Relaxed structures: VRuCoSi3

Biaxial strain was applied to VRuCoSi3 in the (0001) plane. Positive strain is tensile. Indices refer to the conventional cell of the ordered crystal (R3m). The atoms and the rest of the lattice relaxed, so that the only stress is the imposed one.

VRuCoSi3 (R3m), relaxed in N12 (VASP):
{"group": "R3m", "cell": {"a": 3.809, "c": 19.67}, "sites": [["Co", "3a", 0, 0, 0.0004], ["Ru", "3a", 0, 0, 0.502], ["Si", "3a", 0, 0, 0.1149], ["Si", "3a", 0, 0, 0.3759], ["Si", "3a", 0, 0, 0.6277], ["V", "3a", 0, 0, 0.8791]]}

VRuCoSi3 (R3m), relaxed in r2SCAN+rVV10 (our DFT code):
{"group": "R3m", "cell": {"a": 3.819, "c": 19.789}, "sites": [["Co", "3a", 0, 0, 0.0002], ["Ru", "3a", 0, 0, 0.5025], ["Si", "3a", 0, 0, 0.1137], ["Si", "3a", 0, 0, 0.376], ["Si", "3a", 0, 0, 0.6281], ["V", "3a", 0, 0, 0.8795]]}

VRuCoSi3 (R3m), relaxed in HISS (our DFT code):
{"group": "R3m", "cell": {"a": 3.785, "c": 19.773}, "sites": [["Co", "3a", 0, 0, 0], ["Ru", "3a", 0, 0, 0.5036], ["Si", "3a", 0, 0, 0.1118], ["Si", "3a", 0, 0, 0.3772], ["Si", "3a", 0, 0, 0.6281], ["V", "3a", 0, 0, 0.8793]]}

VRuCoSi3 (R3m), -2% biaxial strain in the (0001) plane, relaxed in r2SCAN (our DFT code):
{"group": "R3m", "cell": {"a": 3.75, "c": 20.165}, "sites": [["Co", "3a", 0, 0, 0.0003], ["Ru", "3a", 0, 0, 0.5025], ["Si", "3a", 0, 0, 0.112], ["Si", "3a", 0, 0, 0.3772], ["Si", "3a", 0, 0, 0.6273], ["V", "3a", 0, 0, 0.8808]]}

VRuCoSi3 (R3m), -2% biaxial strain in the (0001) plane, relaxed in PBEsol (our DFT code):
{"group": "R3m", "cell": {"a": 3.744, "c": 20.09}, "sites": [["Co", "3a", 0, 0, 0.9996], ["Ru", "3a", 0, 0, 0.4977], ["Si", "3a", 0, 0, 0.3731], ["Si", "3a", 0, 0, 0.6231], ["Si", "3a", 0, 0, 0.8872], ["V", "3a", 0, 0, 0.1192]]}

VRuCoSi3 (R3m), -2% biaxial strain in the (0001) plane, relaxed in N12 (VASP):
{"group": "R3m", "cell": {"a": 3.733, "c": 20.062}, "sites": [["Co", "3a", 0, 0, 0.9996], ["Ru", "3a", 0, 0, 0.4979], ["Si", "3a", 0, 0, 0.3733], ["Si", "3a", 0, 0, 0.6227], ["Si", "3a", 0, 0, 0.8871], ["V", "3a", 0, 0, 0.1194]]}

VRuCoSi3 (R3m), -2% biaxial strain in the (0001) plane, relaxed in r2SCAN+rVV10 (our DFT code):
{"group": "R3m", "cell": {"a": 3.743, "c": 20.133}, "sites": [["Co", "3a", 0, 0, 0.0003], ["Ru", "3a", 0, 0, 0.5025], ["Si", "3a", 0, 0, 0.112], ["Si", "3a", 0, 0, 0.3771], ["Si", "3a", 0, 0, 0.6273], ["V", "3a", 0, 0, 0.8809]]}

VRuCoSi3 (R3m), -2% biaxial strain in the (0001) plane, relaxed in HSE06 (our DFT code):
{"group": "R3m", "cell": {"a": 3.725, "c": 20.205}, "sites": [["Co", "3a", 0, 0, 0.0002], ["Ru", "3a", 0, 0, 0.5031], ["Si", "3a", 0, 0, 0.1112], ["Si", "3a", 0, 0, 0.378], ["Si", "3a", 0, 0, 0.6268], ["V", "3a", 0, 0, 0.8808]]}

VRuCoSi3 (R3m), -2% biaxial strain in the (0001) plane, relaxed in HISS (our DFT code):
{"group": "R3m", "cell": {"a": 3.709, "c": 20.124}, "sites": [["Co", "3a", 0, 0, 0.0001], ["Ru", "3a", 0, 0, 0.5034], ["Si", "3a", 0, 0, 0.1105], ["Si", "3a", 0, 0, 0.3781], ["Si", "3a", 0, 0, 0.6271], ["V", "3a", 0, 0, 0.8808]]}

VRuCoSi3 (R3m), -1% biaxial strain in the (0001) plane, relaxed in r2SCAN (our DFT code):
{"group": "R3m", "cell": {"a": 3.788, "c": 19.992}, "sites": [["Co", "3a", 0, 0, 0.0003], ["Ru", "3a", 0, 0, 0.5025], ["Si", "3a", 0, 0, 0.1128], ["Si", "3a", 0, 0, 0.3767], ["Si", "3a", 0, 0, 0.6277], ["V", "3a", 0, 0, 0.8801]]}

VRuCoSi3 (R3m), -1% biaxial strain in the (0001) plane, relaxed in PBEsol (our DFT code):
{"group": "R3m", "cell": {"a": 3.782, "c": 19.906}, "sites": [["Co", "3a", 0, 0, 0.0004], ["Ru", "3a", 0, 0, 0.5023], ["Si", "3a", 0, 0, 0.1137], ["Si", "3a", 0, 0, 0.3763], ["Si", "3a", 0, 0, 0.6273], ["V", "3a", 0, 0, 0.88]]}

VRuCoSi3 (R3m), -1% biaxial strain in the (0001) plane, relaxed in N12 (VASP):
{"group": "R3m", "cell": {"a": 3.772, "c": 19.861}, "sites": [["Co", "3a", 0, 0, 0.0004], ["Ru", "3a", 0, 0, 0.5021], ["Si", "3a", 0, 0, 0.1139], ["Si", "3a", 0, 0, 0.3766], ["Si", "3a", 0, 0, 0.6272], ["V", "3a", 0, 0, 0.8798]]}

VRuCoSi3 (R3m), -1% biaxial strain in the (0001) plane, relaxed in r2SCAN+rVV10 (our DFT code):
{"group": "R3m", "cell": {"a": 3.781, "c": 19.957}, "sites": [["Co", "3a", 0, 0, 0.0003], ["Ru", "3a", 0, 0, 0.5025], ["Si", "3a", 0, 0, 0.1128], ["Si", "3a", 0, 0, 0.3766], ["Si", "3a", 0, 0, 0.6277], ["V", "3a", 0, 0, 0.8802]]}

VRuCoSi3 (R3m), -1% biaxial strain in the (0001) plane, relaxed in HSE06 (our DFT code):
{"group": "R3m", "cell": {"a": 3.763, "c": 20.027}, "sites": [["Co", "3a", 0, 0, 0.0002], ["Ru", "3a", 0, 0, 0.5031], ["Si", "3a", 0, 0, 0.1119], ["Si", "3a", 0, 0, 0.3776], ["Si", "3a", 0, 0, 0.6272], ["V", "3a", 0, 0, 0.88]]}

VRuCoSi3 (R3m), -1% biaxial strain in the (0001) plane, relaxed in HISS (our DFT code):
{"group": "R3m", "cell": {"a": 3.747, "c": 19.942}, "sites": [["Co", "3a", 0, 0, 0.0001], ["Ru", "3a", 0, 0, 0.5035], ["Si", "3a", 0, 0, 0.1112], ["Si", "3a", 0, 0, 0.3776], ["Si", "3a", 0, 0, 0.6276], ["V", "3a", 0, 0, 0.8801]]}

VRuCoSi3 (R3m), +1% biaxial strain in the (0001) plane, relaxed in r2SCAN (our DFT code):
{"group": "R3m", "cell": {"a": 3.864, "c": 19.663}, "sites": [["Co", "3a", 0, 0, 0.9998], ["Ru", "3a", 0, 0, 0.4976], ["Si", "3a", 0, 0, 0.3716], ["Si", "3a", 0, 0, 0.6245], ["Si", "3a", 0, 0, 0.8854], ["V", "3a", 0, 0, 0.1211]]}

VRuCoSi3 (R3m), +1% biaxial strain in the (0001) plane, relaxed in PBEsol (our DFT code):
{"group": "R3m", "cell": {"a": 3.859, "c": 19.533}, "sites": [["Co", "3a", 0, 0, 0.0003], ["Ru", "3a", 0, 0, 0.5019], ["Si", "3a", 0, 0, 0.116], ["Si", "3a", 0, 0, 0.3748], ["Si", "3a", 0, 0, 0.6282], ["V", "3a", 0, 0, 0.8789]]}

VRuCoSi3 (R3m), +1% biaxial strain in the (0001) plane, relaxed in N12 (VASP):
{"group": "R3m", "cell": {"a": 3.848, "c": 19.452}, "sites": [["Co", "3a", 0, 0, 0.0004], ["Ru", "3a", 0, 0, 0.5017], ["Si", "3a", 0, 0, 0.1164], ["Si", "3a", 0, 0, 0.3748], ["Si", "3a", 0, 0, 0.6282], ["V", "3a", 0, 0, 0.8785]]}

VRuCoSi3 (R3m), +1% biaxial strain in the (0001) plane, relaxed in r2SCAN+rVV10 (our DFT code):
{"group": "R3m", "cell": {"a": 3.857, "c": 19.619}, "sites": [["Co", "3a", 0, 0, 0.0002], ["Ru", "3a", 0, 0, 0.5023], ["Si", "3a", 0, 0, 0.1148], ["Si", "3a", 0, 0, 0.3754], ["Si", "3a", 0, 0, 0.6284], ["V", "3a", 0, 0, 0.879]]}

VRuCoSi3 (R3m), +1% biaxial strain in the (0001) plane, relaxed in HSE06 (our DFT code):
{"group": "R3m", "cell": {"a": 3.839, "c": 19.706}, "sites": [["Co", "3a", 0, 0, 0.0002], ["Ru", "3a", 0, 0, 0.5032], ["Si", "3a", 0, 0, 0.1133], ["Si", "3a", 0, 0, 0.3767], ["Si", "3a", 0, 0, 0.6281], ["V", "3a", 0, 0, 0.8786]]}

VRuCoSi3 (R3m), +1% biaxial strain in the (0001) plane, relaxed in HISS (our DFT code):
{"group": "R3m", "cell": {"a": 3.823, "c": 19.615}, "sites": [["Co", "3a", 0, 0, 0], ["Ru", "3a", 0, 0, 0.4964], ["Si", "3a", 0, 0, 0.3714], ["Si", "3a", 0, 0, 0.6232], ["Si", "3a", 0, 0, 0.8875], ["V", "3a", 0, 0, 0.1215]]}

VRuCoSi3 (R3m), +2% biaxial strain in the (0001) plane, relaxed in r2SCAN (our DFT code) (doubtful: two programs disagree under PBEsol):
{"group": "R3m", "cell": {"a": 3.903, "c": 19.473}, "sites": [["Co", "3a", 0, 0, 0.0001], ["Ru", "3a", 0, 0, 0.502], ["Si", "3a", 0, 0, 0.1161], ["Si", "3a", 0, 0, 0.3746], ["Si", "3a", 0, 0, 0.6287], ["V", "3a", 0, 0, 0.8785]]}

VRuCoSi3 (R3m), +2% biaxial strain in the (0001) plane, relaxed in PBEsol (our DFT code) (doubtful: two programs disagree under PBEsol):
{"group": "R3m", "cell": {"a": 3.897, "c": 19.168}, "sites": [["Co", "3a", 0, 0, 0.0002], ["Ru", "3a", 0, 0, 0.5001], ["Si", "3a", 0, 0, 0.1201], ["Si", "3a", 0, 0, 0.3719], ["Si", "3a", 0, 0, 0.6287], ["V", "3a", 0, 0, 0.8789]]}

VRuCoSi3 (R3m), +2% biaxial strain in the (0001) plane, relaxed in N12 (VASP):
{"group": "R3m", "cell": {"a": 3.886, "c": 18.73}, "sites": [["Co", "3a", 0, 0, 0.0012], ["Ru", "3a", 0, 0, 0.4977], ["Si", "3a", 0, 0, 0.1259], ["Si", "3a", 0, 0, 0.3672], ["Si", "3a", 0, 0, 0.6289], ["V", "3a", 0, 0, 0.879]]}

VRuCoSi3 (R3m), +2% biaxial strain in the (0001) plane, relaxed in r2SCAN+rVV10 (our DFT code):
{"group": "R3m", "cell": {"a": 3.895, "c": 19.414}, "sites": [["Co", "3a", 0, 0, 0.9999], ["Ru", "3a", 0, 0, 0.4982], ["Si", "3a", 0, 0, 0.3712], ["Si", "3a", 0, 0, 0.6257], ["Si", "3a", 0, 0, 0.8836], ["V", "3a", 0, 0, 0.1214]]}

VRuCoSi3 (R3m), +2% biaxial strain in the (0001) plane, relaxed in HSE06 (our DFT code):
{"group": "R3m", "cell": {"a": 3.877, "c": 19.56}, "sites": [["Co", "3a", 0, 0, 0.9998], ["Ru", "3a", 0, 0, 0.4968], ["Si", "3a", 0, 0, 0.3715], ["Si", "3a", 0, 0, 0.6237], ["Si", "3a", 0, 0, 0.886], ["V", "3a", 0, 0, 0.1222]]}

VRuCoSi3 (R3m), +2% biaxial strain in the (0001) plane, relaxed in HISS (our DFT code):
{"group": "R3m", "cell": {"a": 3.86, "c": 19.467}, "sites": [["Co", "3a", 0, 0, 0], ["Ru", "3a", 0, 0, 0.5037], ["Si", "3a", 0, 0, 0.1132], ["Si", "3a", 0, 0, 0.3764], ["Si", "3a", 0, 0, 0.6291], ["V", "3a", 0, 0, 0.8778]]}

VRuCoSi3 (R3m), +2% biaxial strain in the (0001) plane, other dimensions held, relaxed in r2SCAN (our DFT code):
{"group": "R3m", "cell": {"a": 3.903, "c": 19.826}, "sites": [["Co", "3a", 0, 0, 0.0003], ["Ru", "3a", 0, 0, 0.5024], ["Si", "3a", 0, 0, 0.1148], ["Si", "3a", 0, 0, 0.3759], ["Si", "3a", 0, 0, 0.628], ["V", "3a", 0, 0, 0.8786]]}

VRuCoSi3 (R3m), +2% biaxial strain in the (0001) plane, other dimensions held, relaxed in PBEsol (our DFT code):
{"group": "R3m", "cell": {"a": 3.897, "c": 19.726}, "sites": [["Co", "3a", 0, 0, 0.0003], ["Ru", "3a", 0, 0, 0.502], ["Si", "3a", 0, 0, 0.1162], ["Si", "3a", 0, 0, 0.3752], ["Si", "3a", 0, 0, 0.6277], ["V", "3a", 0, 0, 0.8786]]}

VRuCoSi3 (R3m), +2% biaxial strain in the (0001) plane, other dimensions held, relaxed in N12 (VASP):
{"group": "R3m", "cell": {"a": 3.886, "c": 19.662}, "sites": [["Co", "3a", 0, 0, 0.0005], ["Ru", "3a", 0, 0, 0.5017], ["Si", "3a", 0, 0, 0.1166], ["Si", "3a", 0, 0, 0.3752], ["Si", "3a", 0, 0, 0.6278], ["V", "3a", 0, 0, 0.8782]]}

VRuCoSi3 (R3m), +2% biaxial strain in the (0001) plane, other dimensions held, relaxed in r2SCAN+rVV10 (our DFT code):
{"group": "R3m", "cell": {"a": 3.895, "c": 19.789}, "sites": [["Co", "3a", 0, 0, 0.9997], ["Ru", "3a", 0, 0, 0.4976], ["Si", "3a", 0, 0, 0.372], ["Si", "3a", 0, 0, 0.6243], ["Si", "3a", 0, 0, 0.8851], ["V", "3a", 0, 0, 0.1213]]}

VRuCoSi3 (R3m), +2% biaxial strain in the (0001) plane, other dimensions held, relaxed in HSE06 (our DFT code):
{"group": "R3m", "cell": {"a": 3.877, "c": 19.861}, "sites": [["Co", "3a", 0, 0, 0.9997], ["Ru", "3a", 0, 0, 0.4967], ["Si", "3a", 0, 0, 0.3723], ["Si", "3a", 0, 0, 0.6229], ["Si", "3a", 0, 0, 0.8866], ["V", "3a", 0, 0, 0.1218]]}

VRuCoSi3 (R3m), +2% biaxial strain in the (0001) plane, other dimensions held, relaxed in HISS (our DFT code):
{"group": "R3m", "cell": {"a": 3.86, "c": 19.773}, "sites": [["Co", "3a", 0, 0, 0.0001], ["Ru", "3a", 0, 0, 0.5037], ["Si", "3a", 0, 0, 0.1126], ["Si", "3a", 0, 0, 0.3772], ["Si", "3a", 0, 0, 0.6282], ["V", "3a", 0, 0, 0.8782]]}
